Monoclinic La2PdGe2 from first principles

The starting structure is a calculated one from the Alexandria database (agm002277182).

Method
We optimised the atoms and lattice with plane-wave r2SCAN in our DFT code, keeping the symmetry. We then ran the hybrid HSE06 (our DFT code) on the result. For comparison we relaxed it with PBEsol (our DFT code).

Computing times, on virtual CPUs of a shared AMD EPYC server
Method | k-points | One run
r2SCAN (our DFT code) | 8×8×3 | 2.1 min on 2 CPUs
PBEsol (our DFT code) | 8×8×3 | 91 s on 1 CPU
HSE06 (our DFT code) | 8×8×3 | 2.7 min on 8 CPUs
One run is the wall time to compute the 10-atom cell from scratch, at fixed geometry with those k-points, plus any analysis of its bands, orbitals and charges, which differs between methods.

HSE06 tends to make a metal's bands too wide and its moments too large, so a GGA is often nearer to measurement. The density of states is a broadened average over interpolated bands, and can be 20% or more from the value at the Fermi level itself.

Structure
The crystal is monoclinic (C2/m). Its primitive cell in POSCAR format:
La2PdGe2
1.0
5.5738 -2.2128 0.024
5.5738 2.2128 0.024
-5.3514 0 10.0238
Ge Pd La
4 2 4
Direct
0.0305 0.0305 0.9079
0.9695 0.9695 0.0921
0.3786 0.3786 0.3903
0.6214 0.6214 0.6097
0.4302 0.4302 0.1851
0.5698 0.5698 0.8149
0.0902 0.0902 0.3933
0.9098 0.9098 0.6067
0.2949 0.2949 0.8564
0.7051 0.7051 0.1436

Properties
Formation energy (eV/atom): r2SCAN gives −0.998, PBEsol gives −0.922
Volume per atom (Å³): r2SCAN gives 24.78, PBEsol gives 23.73
Bulk modulus (GPa): PBEsol gives 70
Density of states at E_F (states/eV per atom): r2SCAN gives 0.50, HSE06 gives 0.38, PBEsol gives 0.66
Shear modulus (GPa): PBEsol gives 26
Debye temperature from elasticity (K): PBEsol gives 219

It has no band gap in r2SCAN, and the states at the Fermi level are mainly La d. It has none in HSE06 either. r2SCAN in the program GPAW has no result, as it didn't converge within the allowed steps. PBEsol in the program GPAW has no result, as it didn't converge within the allowed steps.

Stability
At 0 K, PBEsol finds no imaginary vibration at the zone centre.